Computed properties of In3Al2P2As3 (Cm)

The starting structure is that of InAs (F-43m), with 2/5 of the As replaced by P and 2/5 of the In replaced by Al in one ordered arrangement.

How was it computed?
Structure relaxed by r2SCAN in the program VASP. Also run on that structure: the hybrid HSE06@PBE (GPAW). Relaxed separately: PBEsol (VASP).

Computing times, on virtual CPUs of a shared Intel Xeon server
Method | k-points | One run
r2SCAN (VASP) | 6×6×6 | not given
r2SCAN (GPAW) | 6×6×6 | 11 min on 8 CPUs
PBEsol (VASP) | 6×6×6 | not given
HSE06@PBE (GPAW) | 4×4×4 | 14 min on 6 CPUs
One run is the wall time to compute the 10-atom cell from scratch, at fixed geometry with those k-points, plus any analysis of its bands, orbitals and charges, which differs between methods.

The formation energy's elemental references include orthorhombic P. The hardness isn't simulated, but is estimated as 0.151 times the shear modulus, by Teter's empirical rule. In tests on known covalent crystals, that was typically within 20% of the measured hardness, and at times 50% off. It leaves out the hardening of real samples by alloying, dopants and other defects.

What does the calculation predict?
Property | r2SCAN | HSE06@PBE | PBEsol
Band gap (eV) | 1.35 | 1.54 | 0.81
Formation energy (eV/atom) | −0.489 | n/a | −0.303
Volume per atom (Å³) | 24.97 | n/a | 24.82
Bulk modulus (GPa) | n/a | n/a | 67
Vickers hardness estimate (GPa) | n/a | n/a | 5.1

In r2SCAN the gap is direct; the valence edge is mainly As p and P p; the conduction edge is mainly In s, As s and P s.

What is known of its stability?
At 0 K, PBEsol finds no imaginary vibration at the zone centre.

Where are the atoms?
The crystal is monoclinic (Cm). Its primitive cell in extended XYZ format, in Å:
10
Lattice="0 -4.1382 0 -6.8479 2.0691 -0.011 -1.8818 2.0691 -8.8158" pbc="T T T"
Al -6.198 0 -8.383
Al -6.902 2.069 -4.947
P -2.403 0 -5.207
P -3.184 -2.069 -1.641
As -8.608 0 -8.806
As -5.688 2.069 -7.101
As -6.296 0 -3.73
In -3.1 -2.069 -6.534
In -3.748 0 -3.031
In -0.645 -2.069 -1.37